Relaxed structures: TaNbCo6

One point defect at a time was put into TaNbCo6: Co vacancy (next to 8 Co and 4 Nb); Nb-on-Ta antisite. The perfect cell has 32 atoms. Its lattice was held, and the atoms relaxed.

A neutral Co vacancy (next to 8 Co and 4 Nb) in TaNbCo6 (P4/mmm), 32-atom cell, relaxed in PBE (VASP):
{"group": "I4/mmm", "cell": {"a": 7.263, "c": 14.525}, "sites": [["Co", "2a", 0, 0, 0], ["Co", "4c", 0, 0.5, 0], ["Co", "4d", 0, 0.5, 0.25], ["Co", "4e", 0, 0, 0.2508], ["Co", "16n", 0, 0.2492, 0.1235], ["Co", "16n", 0, 0.2496, 0.3738], ["Nb", "8h", 0.2434, 0.2434, 0.5], ["Ta", "8f", 0.25, 0.25, 0.25]]}

A neutral Nb-on-Ta antisite in TaNbCo6 (P4/mmm), 32-atom cell, relaxed in PBE (VASP):
{"group": "I4/mmm", "cell": {"a": 7.263, "c": 14.525}, "sites": [["Co", "8f", 0.25, 0.25, 0.25], ["Co", "8h", 0.2498, 0.2498, 0], ["Co", "16n", 0, 0.2498, 0.1251], ["Co", "16n", 0, 0.25, 0.3748], ["Nb", "2a", 0, 0, 0], ["Nb", "4d", 0, 0.5, 0.25], ["Nb", "4e", 0, 0, 0.2499], ["Ta", "2b", 0, 0, 0.5], ["Ta", "4c", 0, 0.5, 0]]}
